Relaxed structures: TaAl3

In TaAl3, one Ta atom in 9 was replaced by Ti or Hf. All runs used one cell of 36 atoms, in which the atoms and the lattice relaxed.

Ti substituting for Ta in TaAl3 (I4/mmm), 1 in 9, relaxed in PBEsol (VASP):
{"group": "I4/mmm", "cell": {"a": 11.484, "c": 8.514}, "sites": [["Al", "2b", 0, 0, 0.5], ["Al", "4d", 0, 0.5, 0.25], ["Al", "8h", 0.1653, 0.1653, 0], ["Al", "8j", 0, 0.3329, 0.5], ["Al", "16k", 0.1668, 0.3332, 0.25], ["Al", "16n", 0, 0.1663, 0.2492], ["Ta", "8h", 0.1669, 0.1669, 0.5], ["Ta", "8i", 0, 0.3337, 0], ["Ti", "2a", 0, 0, 0]]}

Hf substituting for Ta in TaAl3 (I4/mmm), 1 in 9, relaxed in PBEsol (VASP):
{"group": "I4/mmm", "cell": {"a": 11.516, "c": 8.542}, "sites": [["Al", "2b", 0, 0, 0.5], ["Al", "4d", 0, 0.5, 0.25], ["Al", "8h", 0.1679, 0.1679, 0], ["Al", "8j", 0, 0.3333, 0.5], ["Al", "16k", 0.1666, 0.3334, 0.25], ["Al", "16n", 0, 0.1674, 0.2511], ["Hf", "2a", 0, 0, 0], ["Ta", "8h", 0.1668, 0.1668, 0.5], ["Ta", "8i", 0, 0.3337, 0]]}

Hf substituting for Ta in TaAl3 (I4/mmm), 1 in 9, relaxed in LAK (VASP):
{"group": "I4/mmm", "cell": {"a": 11.591, "c": 8.588}, "sites": [["Al", "2b", 0, 0, 0.5], ["Al", "4d", 0, 0.5, 0.25], ["Al", "8h", 0.168, 0.168, 0], ["Al", "8j", 0, 0.3332, 0.5], ["Al", "16k", 0.1666, 0.3334, 0.25], ["Al", "16n", 0, 0.1675, 0.2513], ["Hf", "2a", 0, 0, 0], ["Ta", "8h", 0.1668, 0.1668, 0.5], ["Ta", "8i", 0, 0.3337, 0]]}
